Relaxed structures: In4Al3P6Sb

In In4Al3P6Sb, every Sb atom was replaced by As or Bi. Each began in the structure of In4Al3P6Sb, and the atoms and the lattice relaxed within its symmetry.

In4Al3P6Sb (Cm), relaxed in r2SCAN (our DFT code):
{"group": "Cm", "cell": {"a": 13.565, "b": 4.114, "c": 12.346, "beta": 95.92}, "sites": [["Al", "2a", 0.0004, 0, 0.9987], ["Al", "2a", 0.1403, 0, 0.5689], ["Al", "2a", 0.352, 0.5, 0.453], ["In", "2a", 0.0839, 0.5, 0.2856], ["In", "2a", 0.2101, 0.5, 0.8488], ["In", "2a", 0.2844, 0, 0.1276], ["In", "2a", 0.4302, 0, 0.7182], ["P", "2a", 0.0328, 0.5, 0.9049], ["P", "2a", 0.1041, 0, 0.1663], ["P", "2a", 0.1804, 0.5, 0.4777], ["P", "2a", 0.2429, 0, 0.7362], ["P", "2a", 0.3297, 0.5, 0.0222], ["P", "2a", 0.4709, 0.5, 0.608], ["Sb", "2a", 0.388, 0, 0.3337]]}

In4Al3P6Sb (Cm), relaxed in LDA (GPAW):
{"group": "Cm", "cell": {"a": 13.395, "b": 4.066, "c": 12.166, "beta": 95.87}, "sites": [["Al", "2a", 0.0006, 0, 0.9988], ["Al", "2a", 0.1399, 0, 0.5684], ["Al", "2a", 0.3522, 0.5, 0.4526], ["In", "2a", 0.084, 0.5, 0.2855], ["In", "2a", 0.2101, 0.5, 0.8486], ["In", "2a", 0.2843, 0, 0.1275], ["In", "2a", 0.43, 0, 0.7187], ["P", "2a", 0.0332, 0.5, 0.9047], ["P", "2a", 0.1046, 0, 0.1673], ["P", "2a", 0.1798, 0.5, 0.477], ["P", "2a", 0.2433, 0, 0.7365], ["P", "2a", 0.329, 0.5, 0.0223], ["P", "2a", 0.4705, 0.5, 0.6092], ["Sb", "2a", 0.3885, 0, 0.3328]]}

In4Al3P6As (Cm), relaxed in PBEsol (our DFT code):
{"group": "Cm", "cell": {"a": 13.402, "b": 4.053, "c": 12.145, "beta": 95.82}, "sites": [["Al", "2a", 0.1435, 0, 0.5671], ["Al", "2a", 0.3551, 0.5, 0.4394], ["Al", "2a", 0.4997, 0.5, 0.9994], ["As", "2a", 0.3873, 0, 0.3352], ["In", "2a", 0.0739, 0.5, 0.2884], ["In", "2a", 0.2116, 0.5, 0.8529], ["In", "2a", 0.2859, 0, 0.1398], ["In", "2a", 0.431, 0, 0.7131], ["P", "2a", 0.0317, 0.5, 0.9029], ["P", "2a", 0.1018, 0, 0.1702], ["P", "2a", 0.1833, 0.5, 0.4737], ["P", "2a", 0.2446, 0, 0.7377], ["P", "2a", 0.3291, 0.5, 0.03], ["P", "2a", 0.4715, 0.5, 0.6001]]}

In4Al3P6Bi (Cm), relaxed in PBEsol (our DFT code):
{"group": "Cm", "cell": {"a": 13.554, "b": 4.119, "c": 12.342, "beta": 95.93}, "sites": [["Al", "2a", 0.001, 0, 0.9984], ["Al", "2a", 0.1387, 0, 0.5688], ["Al", "2a", 0.3508, 0.5, 0.4586], ["Bi", "2a", 0.3882, 0, 0.3331], ["In", "2a", 0.088, 0.5, 0.2847], ["In", "2a", 0.2095, 0.5, 0.8467], ["In", "2a", 0.2836, 0, 0.1224], ["In", "2a", 0.4299, 0, 0.7207], ["P", "2a", 0.0337, 0.5, 0.9058], ["P", "2a", 0.1053, 0, 0.1657], ["P", "2a", 0.1786, 0.5, 0.4787], ["P", "2a", 0.2426, 0, 0.7354], ["P", "2a", 0.3295, 0.5, 0.0189], ["P", "2a", 0.4706, 0.5, 0.612]]}

In4Al3P6Bi (Cm), relaxed in LDA (GPAW):
{"group": "Cm", "cell": {"a": 13.434, "b": 4.083, "c": 12.221, "beta": 95.92}, "sites": [["Al", "2a", 0.001, 0, 0.9985], ["Al", "2a", 0.1386, 0, 0.5688], ["Al", "2a", 0.351, 0.5, 0.4578], ["Bi", "2a", 0.3885, 0, 0.3325], ["In", "2a", 0.0878, 0.5, 0.2846], ["In", "2a", 0.2096, 0.5, 0.8469], ["In", "2a", 0.2836, 0, 0.1227], ["In", "2a", 0.4297, 0, 0.7208], ["P", "2a", 0.0339, 0.5, 0.9055], ["P", "2a", 0.1055, 0, 0.1663], ["P", "2a", 0.1785, 0.5, 0.4782], ["P", "2a", 0.2428, 0, 0.7359], ["P", "2a", 0.3292, 0.5, 0.0193], ["P", "2a", 0.4703, 0.5, 0.6123]]}

In4Al3P6As (Cm), held on the lattice of In4Al3P6Sb, relaxed in r2SCAN (our DFT code):
{"group": "Cm", "cell": {"a": 13.565, "b": 4.114, "c": 12.346, "beta": 95.92}, "sites": [["Al", "2a", 0.1438, 0, 0.5676], ["Al", "2a", 0.3552, 0.5, 0.4391], ["Al", "2a", 0.4996, 0.5, 0.9996], ["As", "2a", 0.3871, 0, 0.3355], ["In", "2a", 0.0737, 0.5, 0.2882], ["In", "2a", 0.2117, 0.5, 0.853], ["In", "2a", 0.2861, 0, 0.1399], ["In", "2a", 0.4311, 0, 0.7126], ["P", "2a", 0.0314, 0.5, 0.903], ["P", "2a", 0.1016, 0, 0.1699], ["P", "2a", 0.1836, 0.5, 0.4739], ["P", "2a", 0.2443, 0, 0.7379], ["P", "2a", 0.3293, 0.5, 0.0304], ["P", "2a", 0.4714, 0.5, 0.5995]]}

In4Al3P6As (Cm), held on the lattice of In4Al3P6Sb, relaxed in PBEsol (our DFT code):
{"group": "Cm", "cell": {"a": 13.515, "b": 4.102, "c": 12.285, "beta": 95.89}, "sites": [["Al", "2a", 0.1436, 0, 0.5675], ["Al", "2a", 0.3552, 0.5, 0.4393], ["Al", "2a", 0.4997, 0.5, 0.9995], ["As", "2a", 0.3873, 0, 0.3351], ["In", "2a", 0.074, 0.5, 0.2881], ["In", "2a", 0.2117, 0.5, 0.8528], ["In", "2a", 0.286, 0, 0.1396], ["In", "2a", 0.431, 0, 0.7129], ["P", "2a", 0.0316, 0.5, 0.9028], ["P", "2a", 0.1018, 0, 0.1703], ["P", "2a", 0.1832, 0.5, 0.4738], ["P", "2a", 0.2445, 0, 0.7381], ["P", "2a", 0.329, 0.5, 0.0302], ["P", "2a", 0.4713, 0.5, 0.6002]]}
